Relaxed structures: GaAlAs2

In GaAlAs2, one Ga atom in 9 (site 2 of 2) was replaced by Si or Zn. All runs used one cell of 36 atoms, in which the atoms and the lattice relaxed.

GaAlAs2 (Cm), relaxed in r2SCAN:
{"group": "Cm", "cell": {"a": 6.948, "b": 12.034, "c": 6.949, "beta": 109.49}, "sites": [["Al", "2a", 0.1676, 0.5, 0.0008], ["Al", "4b", 0.1667, 0.3332, 0.4997], ["As", "2a", 0.2916, 0.5, 0.3753], ["As", "2a", 0.2921, 0, 0.875], ["As", "4b", 0.2913, 0.3333, 0.8747], ["As", "4b", 0.2918, 0.1666, 0.3751], ["Ga", "2a", 0.1665, 0, 0.4998], ["Ga", "4b", 0.1664, 0.1665, 0]]}

GaAlAs2 (Cm), relaxed in PBEsol:
{"group": "Cm", "cell": {"a": 6.941, "b": 12.023, "c": 6.941, "beta": 109.48}, "sites": [["Al", "2a", 0.1675, 0.5, 0.0007], ["Al", "4b", 0.1667, 0.3332, 0.4997], ["As", "2a", 0.2917, 0, 0.8749], ["As", "2a", 0.292, 0.5, 0.3756], ["As", "4b", 0.2915, 0.1664, 0.3748], ["As", "4b", 0.2915, 0.333, 0.8749], ["Ga", "2a", 0.1666, 0, 0.5], ["Ga", "4b", 0.1664, 0.1664, 0]]}

GaAlAs2 (Cm), relaxed in r2SCAN+rVV10:
{"group": "Cm", "cell": {"a": 6.928, "b": 11.999, "c": 6.928, "beta": 109.48}, "sites": [["Al", "2a", 0.1676, 0.5, 0.0008], ["Al", "4b", 0.1667, 0.3332, 0.4997], ["As", "2a", 0.2917, 0.5, 0.3754], ["As", "2a", 0.292, 0, 0.875], ["As", "4b", 0.2913, 0.3332, 0.8748], ["As", "4b", 0.2917, 0.1665, 0.375], ["Ga", "2a", 0.1665, 0, 0.4999], ["Ga", "4b", 0.1664, 0.1664, 0]]}

Si substituting for Ga (site 2 of 2) in GaAlAs2 (Cm), 1 in 9, relaxed in r2SCAN:
36
Lattice="1.1564 -6.0263 6.5236 1.1564 6.0263 6.5236 -9.2661 0 6.5263" pbc="T T T"
As -2.279 0 2.48
Si 0.006 0 3.24
As -0.002 0 5.638
As -0.004 -4.023 5.708
As -3.487 -2.011 5.706
As -6.946 0 5.705
As -3.487 2.011 5.706
As -0.004 4.023 5.708
Ga -1.173 -2.019 6.492
Al -4.629 0 6.532
Ga -1.173 2.019 6.492
As -4.634 -4.016 8.979
As -8.126 -1.983 9.009
As -1.156 -1.997 8.953
As -4.635 0 8.988
As -8.126 1.983 9.009
As -1.156 1.997 8.953
As -4.634 4.016 8.979
Al -2.312 -3.998 9.786
Al -5.781 -2.004 9.809
Al 1.144 -1.998 9.787
Ga -2.312 0 9.793
Al -5.781 2.004 9.809
Al 1.144 1.998 9.787
Al -2.312 3.998 9.786
As -5.795 -2.022 12.257
As -2.31 0 12.251
As -5.795 2.022 12.257
Ga -6.958 -4.037 13.048
Al -6.937 0 13.025
Al 0.011 0 13.05
Ga -6.958 4.037 13.048
Ga -3.474 -2.006 13.053
Ga -3.474 2.006 13.053
As -6.967 0 15.478
Ga -4.643 0 16.294

Si substituting for Ga (site 2 of 2) in GaAlAs2 (Cm), 1 in 9, relaxed in PBEsol:
36
Lattice="1.1573 -6.023 6.5158 1.1573 6.023 6.5158 -9.249 0 6.5142" pbc="T T T"
As -2.269 0 2.478
Si 0.008 0 3.239
As -0.003 0 5.633
As 0 -4.018 5.703
As -3.48 -2.013 5.698
As -6.934 0 5.692
As -3.48 2.013 5.698
As 0 4.018 5.703
Ga -1.17 -2.017 6.48
Al -4.619 0 6.522
Ga -1.17 2.017 6.48
As -1.152 -1.991 8.936
As -1.152 1.991 8.936
As -4.625 -4.016 8.964
As -8.112 -1.978 8.993
As -4.62 0 8.978
As -8.112 1.978 8.993
As -4.625 4.016 8.964
Al -2.302 -3.993 9.77
Al -5.768 -2.003 9.796
Al 1.145 -1.997 9.774
Ga -2.302 0 9.782
Al -5.768 2.003 9.796
Al 1.145 1.997 9.774
Al -2.302 3.993 9.77
As -5.781 -2.026 12.244
As -2.304 0 12.236
As -5.781 2.026 12.244
Ga -6.942 -4.039 13.03
Ga -3.462 -2.004 13.035
Al -6.921 0 13.002
Al 0.018 0 13.033
Ga -3.462 2.004 13.035
Ga -6.942 4.039 13.03
As -6.947 0 15.455
Ga -4.629 0 16.27

Si substituting for Ga (site 2 of 2) in GaAlAs2 (Cm), 1 in 9, relaxed in r2SCAN+rVV10:
36
Lattice="1.1542 -6.0094 6.503 1.1542 6.0094 6.503 -9.233 0 6.503" pbc="T T T"
As -2.268 0 2.472
Si 0.007 0 3.23
As -0.001 0 5.62
As -0.002 -4.011 5.691
As -3.474 -2.006 5.687
As -6.921 0 5.684
As -3.474 2.006 5.687
As -0.002 4.011 5.691
Ga -1.168 -2.013 6.47
Al -4.612 0 6.51
Ga -1.168 2.013 6.47
As -4.617 -4.006 8.948
As -1.151 -1.989 8.922
As -1.151 1.989 8.922
As -4.617 4.006 8.948
As -8.097 -1.974 8.977
As -4.616 0 8.959
As -8.097 1.974 8.977
Al -2.301 -3.985 9.753
Al -5.759 -1.999 9.777
Al 1.142 -1.993 9.756
Ga -2.302 0 9.762
Al -5.759 1.999 9.777
Al 1.142 1.993 9.756
Al -2.301 3.985 9.753
As -5.772 -2.018 12.218
As -2.3 0 12.212
As -5.772 2.018 12.218
Ga -6.932 -4.027 13.003
Ga -3.458 -2 13.009
Al -6.909 0 12.981
Al 0.015 0 13.008
Ga -3.458 2 13.009
Ga -6.932 4.027 13.003
As -6.938 0 15.427
Ga -4.623 0 16.241

Zn substituting for Ga (site 2 of 2) in GaAlAs2 (Cm), 1 in 9, relaxed in r2SCAN:
36
Lattice="1.1394 -6.0046 6.5491 1.1394 6.0046 6.5491 -9.2895 0 6.5799" pbc="T T T"
As -2.322 0 2.469
Zn -0.013 0 3.277
As -0.018 -3.997 5.736
As -3.489 -2.002 5.743
As -0.02 0 5.719
As -3.489 2.002 5.743
As -0.018 3.997 5.736
As -6.973 0 5.756
Ga -1.164 -1.98 6.57
Al -4.65 0 6.568
Ga -1.164 1.98 6.57
As -4.662 -4.005 9.02
As -8.145 -1.988 9.031
As -1.185 -2.009 9.027
As -4.666 0 9.02
As -8.145 1.988 9.031
As -1.185 2.009 9.027
As -4.662 4.005 9.02
Al -2.341 -4.024 9.83
Al -5.841 -2.007 9.825
Al 1.146 -2.021 9.822
Ga -2.346 0 9.828
Al -5.841 2.007 9.825
Al 1.146 2.021 9.822
Al -2.341 4.024 9.83
As -5.834 -1.995 12.285
As -2.352 0 12.285
As -5.834 1.995 12.285
Ga -6.988 -3.993 13.145
Ga -3.52 -1.999 13.112
Al -7.009 0 13.134
Al -0.033 0 13.132
Ga -3.52 1.999 13.112
Ga -6.988 3.993 13.145
As -7.001 0 15.591
Ga -4.685 0 16.394

Zn substituting for Ga (site 2 of 2) in GaAlAs2 (Cm), 1 in 9, relaxed in PBEsol:
36
Lattice="1.1383 -5.9968 6.5386 1.1383 5.9968 6.5386 -9.2814 0 6.5696" pbc="T T T"
As -2.307 0 2.471
Zn -0.014 0 3.272
As -0.017 -3.99 5.729
As -3.483 -2.003 5.736
As -6.97 0 5.746
As -0.022 0 5.7
As -3.483 2.003 5.736
As -0.017 3.99 5.729
Ga -1.162 -1.976 6.559
Al -4.646 0 6.556
Ga -1.162 1.976 6.559
As -4.659 -4.002 9.004
As -8.144 -1.974 9.019
As -1.184 -2.005 9.012
As -4.659 0 9.008
As -8.144 1.974 9.019
As -1.184 2.005 9.012
As -4.659 4.002 9.004
Al -2.34 -4.02 9.813
Al -5.838 -2.005 9.807
Al 1.146 -2.02 9.806
Ga -2.344 0 9.813
Al -5.838 2.005 9.807
Al 1.146 2.02 9.806
Al -2.34 4.02 9.813
As -5.828 -1.995 12.267
As -2.351 0 12.264
As -5.828 1.995 12.267
Ga -6.981 -3.988 13.124
Ga -3.517 -1.996 13.09
Al -7.005 0 13.112
Al -0.035 0 13.112
Ga -3.517 1.996 13.09
Ga -6.981 3.988 13.124
As -6.993 0 15.568
Ga -4.68 0 16.368

Zn substituting for Ga (site 2 of 2) in GaAlAs2 (Cm), 1 in 9, relaxed in r2SCAN+rVV10:
36
Lattice="1.1354 -5.9861 6.5294 1.1354 5.9861 6.5294 -9.2623 0 6.5611" pbc="T T T"
As -2.312 0 2.463
Zn -0.013 0 3.268
As -0.018 -3.984 5.719
As -3.478 -1.998 5.727
As -6.954 0 5.738
As -0.022 0 5.7
As -3.478 1.998 5.727
As -0.018 3.984 5.719
Al -4.637 0 6.549
Ga -1.161 -1.974 6.55
Ga -1.161 1.974 6.55
As -4.649 -3.994 8.993
As -8.122 -1.979 9.004
As -1.183 -2.002 8.999
As -4.652 0 8.995
As -8.122 1.979 9.004
As -1.183 2.002 8.999
As -4.649 3.994 8.993
Al -2.335 -4.011 9.801
Al -5.825 -2.001 9.796
Al 1.142 -2.015 9.793
Ga -2.34 0 9.799
Al -5.825 2.001 9.796
Al 1.142 2.015 9.793
Al -2.335 4.011 9.801
As -5.817 -1.99 12.249
As -2.346 0 12.248
As -5.817 1.99 12.249
Ga -6.968 -3.981 13.106
Ga -3.51 -1.992 13.074
Al -6.989 0 13.096
Al -0.034 0 13.093
Ga -3.51 1.992 13.074
Ga -6.968 3.981 13.106
As -6.981 0 15.546
Ga -4.672 0 16.346
